Crystal record: La2PdZn (P4/mmm)

The starting structure is that of CuZn (Pm-3m), with half of the Zn replaced by Pd and Cu replaced by La in one ordered arrangement.

We optimised the atoms and lattice with plane-wave PBE in VASP, keeping the symmetry. We then ran SCAN (VASP) on the result. For comparison we relaxed it with the machine-learned potential PET-OMat-S and PBEsol (Quantum ESPRESSO).

Computing times, on virtual CPUs of a shared server
Method | k-points | One run
PBE (VASP) | 10×10×5 | not given
PBEsol (Quantum ESPRESSO) | 10×10×5 | 2.6 min on 4 CPUs
SCAN (VASP) | 10×10×5 | not given
PET-OMat-S | n/a | under 1 s on 1 CPU
One run is the wall time to compute the 4-atom cell from scratch, at fixed geometry with those k-points, plus any analysis of its bands, orbitals and charges, which differs between methods.

A machine-learned potential finds that this structure, once disturbed, distorts and gains at least 6 meV per atom. The density of states is a broadened average over interpolated bands, and can be 20% or more from the value at the Fermi level itself. The Fermi velocity is from interpolated bands, which at times puts it 10 to 20% too low.

The crystal is tetragonal (P4/mmm). Its primitive cell in fractional coordinates:
a, b, c = 3.758, 3.758, 7.312 Å; α, β, γ = 90°, 90°, 90°
Zn 0.5 0.5 0.5
Pd 0.5 0.5 0
La 0 0 0.7575
La 0 0 0.2425

At 0 K, PET-OMat-S finds a vibration that is very soft or unstable.

Property | PBE | PET-OMat-S | SCAN | PBEsol
Formation energy (eV/atom) | −0.523 | −0.531 | n/a | −0.478
Volume per atom (Å³) | 25.82 | 25.90 | n/a | 24.36
Bulk modulus (GPa) | n/a | 52 | n/a | n/a
Density of states at E_F (states/eV per atom) | 1.00 | n/a | 0.79 | 0.97
Mean Fermi velocity (10⁵ m/s) | 3.7 | n/a | 4.4 | 3.8

It has no band gap in PBE.